Computed properties of Ti2NAs (P63/mmc)

Ti2NAs was derived from Ti2NP (P63/mmc) by replacing P by As.

Our DFT code relaxed the cell in r2SCAN, with our DFT code's soft PAW datasets, plane waves to 500 eV, Gaussian smearing of 0.1 eV. A copy was also relaxed with the hybrid HSE06 (our DFT code) and PBEsol (our DFT code).

Computing times, on virtual CPUs of a shared AMD EPYC server
Method | k-points | One run
r2SCAN (our DFT code) | 13×13×3 | 34 s on 1 CPU
PBEsol (our DFT code) | 13×13×3 | 19 s on 1 CPU
MS2 (VASP) | 13×13×3 | not given
OFR2 (VASP) | 13×13×3 | not given
HSE06 (our DFT code) | 11×11×3 | 33 s on 4 CPUs
One run is the wall time to compute the 8-atom cell from scratch, at fixed geometry with those k-points, plus any analysis of its bands, orbitals and charges, which differs between methods.

The resistivity is only the part that phonons cause in a perfect, ordered crystal, by the Boltzmann equation with harmonic phonons and no thermal expansion. In tests, half of 74 compounds measured 1.1 to 2 times r2SCAN's value, or 1.2 to 2.1 times PBEsol's, in part from their defects. A quarter measured more, carbides often several times as much, and a few about a third less than was computed. The mean over directions is the inverse of the mean conductivity, and is near a polycrystal's value. HSE06 tends to make a metal's bands too wide and its moments too large, so a GGA is often nearer to measurement.

The crystal is hexagonal (P63/mmc). Its primitive cell in fractional coordinates:
a, b, c = 3.195, 3.195, 11.602 Å; α, β, γ = 90°, 90°, 120°
N 0 0 0
N 0 0 0.5
As 0.3333 0.6667 0.25
As 0.6667 0.3333 0.75
Ti 0.3333 0.6667 0.5933
Ti 0.6667 0.3333 0.4067
Ti 0.6667 0.3333 0.0933
Ti 0.3333 0.6667 0.9067

Formation energy (eV/atom): r2SCAN gives −1.444, HSE06 gives −1.397, PBEsol gives −1.442
Volume per atom (Å³): r2SCAN gives 12.82, HSE06 gives 12.59, PBEsol gives 12.51
Resistivity from phonons at 300 K (mean over directions), in μΩ cm: r2SCAN gives 26.5, PBEsol gives 24.0
Bulk modulus (GPa): HSE06 gives 203, PBEsol gives 195

It has no band gap in r2SCAN, and the states at the Fermi level are mainly Ti d. It has none in HSE06 either.

At 0 K, r2SCAN finds no imaginary vibration in a supercell of 400 atoms.